Relaxed structures: Li3Mg2

The outermost plane of Li on both faces of a (110) film of Li3Mg2 was replaced by Sc, Cu or Cd. The film has 10 atoms in its cell. They relaxed, at the in-plane lattice that an earlier step gave it.

A (110) film of Li3Mg2, about 9 Å thick, relaxed in PBE (VASP):
10
Lattice="3.0287 -0.0041 0 -0.84 7.526 0 0 0 21.2292" pbc="T T F"
Li 0.814 0.702 6.637
Mg 0.141 3.447 7.631
Li 1.803 6.016 8.25
Mg 1.932 1.151 9.264
Li 1.445 3.961 10.284
Li -0.09 6.537 10.946
Mg 0.263 1.821 11.966
Li -0.449 4.482 12.979
Mg 1.213 7.051 13.599
Li 1.381 2.27 14.592

A (110) film of Li3Mg2, about 9 Å thick, with Sc for the outermost Li, relaxed in PBE (VASP):
10
Lattice="3.0287 -0.0041 0 -0.84 7.526 0 0 0 20.956" pbc="T T F"
Sc 1.549 1.182 6.367
Mg -0.035 3.867 7.076
Li 1.34 6.345 8.265
Mg 0.211 1.391 9.099
Li 1.522 3.961 9.922
Li -0.167 6.537 11.034
Mg 1.984 1.581 11.857
Li 0.015 4.153 12.691
Mg 1.389 6.631 13.88
Sc 0.646 1.79 14.589

A (110) film of Li3Mg2, about 9 Å thick, with Cd for the outermost Li, relaxed in PBE (VASP):
10
Lattice="3.0287 -0.0041 0 -0.84 7.526 0 0 0 20.956" pbc="T T F"
Cd 1.778 0.595 6.332
Mg 0.315 3.104 7.377
Li -0.593 6.039 7.848
Mg 1.91 0.94 9.286
Li 1.573 4.014 9.895
Li -0.218 6.484 11.061
Mg 0.285 2.032 11.67
Li 1.948 4.459 13.108
Mg 1.04 7.394 13.579
Cd 0.417 2.377 14.624
